Relaxed structures: CaH2

Superlattices of CaH2 and SrH2 were built with (001) interfaces. Each has n planes of Ca and then n of Sr, and n was varied. Each stands free: its atoms and lattice relaxed, so the two kinds of layer share one in-plane lattice. The two pure crystals are given unstrained, in the same structure.

CaH2 (Fm-3m), relaxed in PBE+D3(BJ) (VASP):
{"group": "Fm-3m", "cell": {"a": 5.356}, "sites": [["Ca", "4a", 0, 0, 0], ["H", "8c", 0.25, 0.25, 0.25]]}

CaH2 (Fm-3m), relaxed in r2SCAN+D3(BJ) (VASP):
{"group": "Fm-3m", "cell": {"a": 5.382}, "sites": [["Ca", "4a", 0, 0, 0], ["H", "8c", 0.25, 0.25, 0.25]]}

CaH2 (Fm-3m), relaxed in PBE (CP2K):
{"group": "Fm-3m", "cell": {"a": 5.449}, "sites": [["Ca", "4a", 0, 0, 0], ["H", "8c", 0.25, 0.25, 0.25]]}

SrCaH4 (P4/mmm), 1 + 1 superlattice, relaxed in PBE+D3(BJ) (VASP):
{"group": "P4/mmm", "cell": {"a": 3.943, "c": 5.609}, "sites": [["Ca", "1d", 0.5, 0.5, 0.5], ["H", "4i", 0, 0.5, 0.2637], ["Sr", "1a", 0, 0, 0]]}

SrCaH4 (P4/mmm), 1 + 1 superlattice, relaxed in r2SCAN+D3(BJ) (VASP):
{"group": "P4/mmm", "cell": {"a": 3.961, "c": 5.634}, "sites": [["Ca", "1d", 0.5, 0.5, 0.5], ["H", "4i", 0, 0.5, 0.2631], ["Sr", "1a", 0, 0, 0]]}

SrCaH4 (P4/mmm), 1 + 1 superlattice, relaxed in PBE (CP2K):
{"group": "P4/mmm", "cell": {"a": 4.01, "c": 5.693}, "sites": [["Ca", "1d", 0.5, 0.5, 0.5], ["H", "4i", 0, 0.5, 0.2625], ["Sr", "1a", 0, 0, 0]]}

SrCaH4 (P4/nmm), 2 + 2 superlattice, relaxed in PBE+D3(BJ) (VASP):
{"group": "P4/nmm", "origin": 2, "cell": {"a": 3.942, "c": 11.218}, "sites": [["Ca", "2c", 0.25, 0.25, 0.8828], ["H", "2a", 0.25, 0.75, 0], ["H", "2b", 0.25, 0.75, 0.5], ["H", "4f", 0.25, 0.75, 0.2356], ["Sr", "2c", 0.25, 0.25, 0.3674]]}

SrCaH4 (P4/nmm), 2 + 2 superlattice, relaxed in PBE (CP2K):
{"group": "P4/nmm", "origin": 2, "cell": {"a": 4.009, "c": 11.389}, "sites": [["Ca", "2c", 0.25, 0.25, 0.8823], ["H", "2a", 0.25, 0.75, 0], ["H", "2b", 0.25, 0.75, 0.5], ["H", "4f", 0.25, 0.75, 0.2366], ["Sr", "2c", 0.25, 0.25, 0.3679]]}

SrH2 (Fm-3m), relaxed in PBE+D3(BJ) (VASP):
{"group": "Fm-3m", "cell": {"a": 5.809}, "sites": [["H", "8c", 0.25, 0.25, 0.25], ["Sr", "4a", 0, 0, 0]]}

SrH2 (Fm-3m), relaxed in r2SCAN+D3(BJ) (VASP):
{"group": "Fm-3m", "cell": {"a": 5.829}, "sites": [["H", "8c", 0.25, 0.25, 0.25], ["Sr", "4a", 0, 0, 0]]}

SrH2 (Fm-3m), relaxed in PBE (CP2K):
{"group": "Fm-3m", "cell": {"a": 5.894}, "sites": [["H", "8c", 0.25, 0.25, 0.25], ["Sr", "4a", 0, 0, 0]]}
